Relaxed structures: Ga8P7Sb

A uniaxial stress strained Ga8P7Sb along [010]. Positive strain is tensile. Indices refer to the conventional cell of the ordered crystal (Cm). On the hexagonal axes of the simpler crystal in which P and Sb aren't told apart, [010] is of the type <11-20>. The atoms and the rest of the lattice relaxed, so that the only stress is the imposed one.

Ga8P7Sb (Cm), +1.5% uniaxial strain along [010], relaxed in PBE (VASP):
{"group": "Cm", "cell": {"a": 26.821, "b": 4.002, "c": 6.798, "beta": 104.67}, "sites": [["Ga", "2a", 0, 0, 0.3349], ["Ga", "2a", 0.0085, 0.5, 0.8425], ["Ga", "2a", 0.126, 0.5, 0.296], ["Ga", "2a", 0.1269, 0, 0.7899], ["Ga", "2a", 0.2474, 0.5, 0.0812], ["Ga", "2a", 0.2502, 0, 0.5845], ["Ga", "2a", 0.3697, 0.5, 0.515], ["Ga", "2a", 0.3718, 0, 0.0567], ["P", "2a", 0.0329, 0.5, 0.2069], ["P", "2a", 0.035, 0, 0.6999], ["P", "2a", 0.1553, 0.5, 0.9872], ["P", "2a", 0.1575, 0, 0.4881], ["P", "2a", 0.2783, 0.5, 0.4438], ["P", "2a", 0.2792, 0, 0.9521], ["P", "2a", 0.4057, 0.5, 0.2355], ["Sb", "2a", 0.4075, 0, 0.7379]]}

Ga8P7Sb (Cm), +3% uniaxial strain along [010], relaxed in PBE (VASP):
{"group": "Cm", "cell": {"a": 26.767, "b": 4.061, "c": 6.768, "beta": 104.63}, "sites": [["Ga", "2a", 0.0001, 0, 0.3357], ["Ga", "2a", 0.0086, 0.5, 0.8433], ["Ga", "2a", 0.1261, 0.5, 0.2953], ["Ga", "2a", 0.127, 0, 0.7894], ["Ga", "2a", 0.2476, 0.5, 0.0819], ["Ga", "2a", 0.2503, 0, 0.585], ["Ga", "2a", 0.3699, 0.5, 0.5151], ["Ga", "2a", 0.372, 0, 0.0564], ["P", "2a", 0.0328, 0.5, 0.2091], ["P", "2a", 0.0349, 0, 0.7022], ["P", "2a", 0.1552, 0.5, 0.9848], ["P", "2a", 0.1574, 0, 0.4856], ["P", "2a", 0.2783, 0.5, 0.446], ["P", "2a", 0.2791, 0, 0.9541], ["P", "2a", 0.4056, 0.5, 0.2331], ["Sb", "2a", 0.4074, 0, 0.7351]]}

Ga8P7Sb (Cm), +4.5% uniaxial strain along [010], relaxed in PBE (VASP):
{"group": "Cm", "cell": {"a": 26.711, "b": 4.121, "c": 6.739, "beta": 104.59}, "sites": [["Ga", "2a", 0.1279, 0.5, 0.9439], ["Ga", "2a", 0.1299, 0, 0.4847], ["Ga", "2a", 0.2497, 0.5, 0.4144], ["Ga", "2a", 0.2523, 0, 0.9173], ["Ga", "2a", 0.3729, 0.5, 0.2114], ["Ga", "2a", 0.3739, 0, 0.7054], ["Ga", "2a", 0.4913, 0, 0.1558], ["Ga", "2a", 0.4999, 0.5, 0.6635], ["P", "2a", 0.0946, 0, 0.7694], ["P", "2a", 0.2211, 0.5, 0.0438], ["P", "2a", 0.2218, 0, 0.5518], ["P", "2a", 0.3427, 0.5, 0.517], ["P", "2a", 0.3449, 0, 0.0177], ["P", "2a", 0.4652, 0.5, 0.2956], ["P", "2a", 0.4673, 0, 0.7887], ["Sb", "2a", 0.0927, 0.5, 0.2677]]}

Ga8P7Sb (Cm), +4.5% uniaxial strain along [010], other dimensions held, relaxed in PBE (VASP):
{"group": "Cm", "cell": {"a": 26.874, "b": 4.121, "c": 6.827, "beta": 104.71}, "sites": [["Ga", "2a", 0.1279, 0.5, 0.9437], ["Ga", "2a", 0.1298, 0, 0.4843], ["Ga", "2a", 0.2497, 0.5, 0.415], ["Ga", "2a", 0.2523, 0, 0.9175], ["Ga", "2a", 0.3729, 0.5, 0.2108], ["Ga", "2a", 0.3738, 0, 0.7052], ["Ga", "2a", 0.4914, 0, 0.1565], ["Ga", "2a", 0.4998, 0.5, 0.6638], ["P", "2a", 0.0946, 0, 0.7672], ["P", "2a", 0.221, 0.5, 0.0456], ["P", "2a", 0.2217, 0, 0.5536], ["P", "2a", 0.3428, 0.5, 0.515], ["P", "2a", 0.3448, 0, 0.0158], ["P", "2a", 0.4652, 0.5, 0.2971], ["P", "2a", 0.4673, 0, 0.7909], ["Sb", "2a", 0.0929, 0.5, 0.2658]]}
